Relaxed structures: Y2Sc3N5

Biaxial strain was applied to Y2Sc3N5 in the (001) plane. Positive strain is tensile. Indices refer to the conventional cell of the ordered crystal (C2/m). On the cubic axes of the simpler crystal in which Sc and Y aren't told apart, (001) is of the type {311}. The atoms and the rest of the lattice relaxed, so that the only stress is the imposed one.

Y2Sc3N5 (C2/m), relaxed in PBE (GPAW):
{"group": "C2/m", "cell": {"a": 10.966, "b": 3.297, "c": 8.093, "beta": 119.36}, "sites": [["N", "2a", 0, 0, 0], ["N", "4i", 0.0908, 0.5, 0.3972], ["N", "4i", 0.1952, 0, 0.8054], ["Sc", "2c", 0, 0, 0.5], ["Sc", "4i", 0.1005, 0.5, 0.8972], ["Y", "4i", 0.199, 0, 0.2953]]}

Y2Sc3N5 (C2/m), -1.5% biaxial strain in the (001) plane, relaxed in PBE (GPAW):
{"group": "C2/m", "cell": {"a": 10.802, "b": 3.248, "c": 8.113, "beta": 118.79}, "sites": [["N", "2a", 0, 0, 0], ["N", "4i", 0.0912, 0.5, 0.3983], ["N", "4i", 0.1954, 0, 0.8066], ["Sc", "2c", 0, 0, 0.5], ["Sc", "4i", 0.1008, 0.5, 0.8987], ["Y", "4i", 0.199, 0, 0.2957]]}

Y2Sc3N5 (C2/m), -0.75% biaxial strain in the (001) plane, relaxed in PBE (GPAW):
{"group": "C2/m", "cell": {"a": 10.884, "b": 3.273, "c": 8.101, "beta": 119.07}, "sites": [["N", "2a", 0, 0, 0], ["N", "4i", 0.091, 0.5, 0.3977], ["N", "4i", 0.1953, 0, 0.806], ["Sc", "2c", 0, 0, 0.5], ["Sc", "4i", 0.1006, 0.5, 0.8979], ["Y", "4i", 0.199, 0, 0.2955]]}

Y2Sc3N5 (C2/m), +0.75% biaxial strain in the (001) plane, relaxed in PBE (GPAW):
{"group": "C2/m", "cell": {"a": 11.049, "b": 3.322, "c": 8.087, "beta": 119.67}, "sites": [["N", "2a", 0, 0, 0], ["N", "4i", 0.0906, 0.5, 0.3966], ["N", "4i", 0.1951, 0, 0.8049], ["Sc", "2c", 0, 0, 0.5], ["Sc", "4i", 0.1003, 0.5, 0.8965], ["Y", "4i", 0.1989, 0, 0.2951]]}

Y2Sc3N5 (C2/m), +1.5% biaxial strain in the (001) plane, relaxed in PBE (GPAW):
{"group": "C2/m", "cell": {"a": 11.131, "b": 3.347, "c": 8.084, "beta": 120.0}, "sites": [["N", "2a", 0, 0, 0], ["N", "4i", 0.0904, 0.5, 0.3961], ["N", "4i", 0.1951, 0, 0.8044], ["Sc", "2c", 0, 0, 0.5], ["Sc", "4i", 0.1003, 0.5, 0.8958], ["Y", "4i", 0.1989, 0, 0.295]]}

Y2Sc3N5 (C2/m), +1.5% biaxial strain in the (001) plane, other dimensions held, relaxed in PBE (GPAW):
{"group": "C2/m", "cell": {"a": 11.131, "b": 3.347, "c": 8.122, "beta": 119.73}, "sites": [["N", "2a", 0, 0, 0], ["N", "4i", 0.0906, 0.5, 0.3963], ["N", "4i", 0.195, 0, 0.8045], ["Sc", "2c", 0, 0, 0.5], ["Sc", "4i", 0.1002, 0.5, 0.8957], ["Y", "4i", 0.1987, 0, 0.2947]]}
